Relaxed structures: Ti5Ga3

The amount of Zn in Ti5Ga3 was varied, by putting it in place of one Ga atom in cells of 32 and 16 atoms. In each cell the atoms and the lattice relaxed.

Ti5Ga3 (P63/mcm), relaxed in PBEsol (GPAW):
{"group": "P6_3/mcm", "cell": {"a": 7.541, "c": 5.225}, "sites": [["Ga", "6g", 0, 0.3948, 0.75], ["Ti", "4d", "1/3", "2/3", 0], ["Ti", "6g", 0, 0.2367, 0.25]]}

Ti5Ga3 (P63/mcm), relaxed in MS2 (VASP):
{"group": "P6_3/mcm", "cell": {"a": 7.541, "c": 5.254}, "sites": [["Ga", "6g", 0, 0.3957, 0.75], ["Ti", "4d", "1/3", "2/3", 0], ["Ti", "6g", 0, 0.2369, 0.25]]}

Zn substituting for Ga in Ti5Ga3 (P63/mcm), 8.33% Zn, relaxed in PBEsol (GPAW):
{"group": "Amm2", "cell": {"a": 10.438, "b": 13.052, "c": 7.544}, "sites": [["Ga", "2b", 0.5, 0, 0.3945], ["Ga", "4c", 0.2492, 0, 0.6051], ["Ga", "4d", 0, 0.1982, 0.8023], ["Ga", "4e", 0.5, 0.1976, 0.8023], ["Ga", "8f", 0.2494, 0.1977, 0.197], ["Ti", "2a", 0, 0, 0.7686], ["Ti", "2b", 0.5, 0, 0.7628], ["Ti", "4c", 0.2503, 0, 0.2369], ["Ti", "4d", 0, 0.117, 0.1183], ["Ti", "4e", 0.5, 0.1184, 0.118], ["Ti", "8f", 0.1246, 0.1653, 0.4994], ["Ti", "8f", 0.2505, 0.1179, 0.8817], ["Ti", "8f", 0.3743, 0.1665, 0.4998], ["Zn", "2a", 0, 0, 0.3967]]}

Zn substituting for Ga in Ti5Ga3 (P63/mcm), 16.7% Zn, relaxed in PBEsol (GPAW):
16
Lattice="0 0 5.2113 7.5463 0 0 -3.7732 6.5217 0" pbc="T T T"
Ti 3.767 2.155 0.003
Ti -0.006 4.367 0.003
Ti 1.79 0 1.303
Ga 4.566 0 1.303
Ti 6.654 1.532 1.303
Ga 1.483 2.582 1.303
Ga 5.257 3.94 1.303
Ti 2.881 4.99 1.303
Ti 3.767 2.155 2.603
Ti -0.006 4.367 2.603
Zn 2.991 0 3.908
Ti 5.794 0 3.908
Ti 0.89 1.528 3.908
Ga -1.494 2.587 3.908
Ga 2.279 3.935 3.908
Ti -2.883 4.994 3.908

Zn substituting for Ga in Ti5Ga3 (P63/mcm), 16.7% Zn, relaxed in MS2 (VASP):
16
Lattice="0 0 5.2718 7.5391 0 0 -3.7696 6.5054 0" pbc="T T T"
Ti 3.767 2.141 0.002
Ti -0.003 4.365 0.002
Ti 1.789 0 1.318
Ga 4.561 0 1.318
Ti -0.888 1.531 1.318
Ga 1.49 2.586 1.318
Ga 5.26 3.919 1.318
Ti 2.882 4.974 1.318
Ti 3.767 2.141 2.634
Ti -0.003 4.365 2.634
Zn 2.972 0 3.954
Ti 5.773 0 3.954
Ti 0.889 1.529 3.954
Ga -1.494 2.589 3.954
Ga 2.276 3.916 3.954
Ti -2.88 4.977 3.954
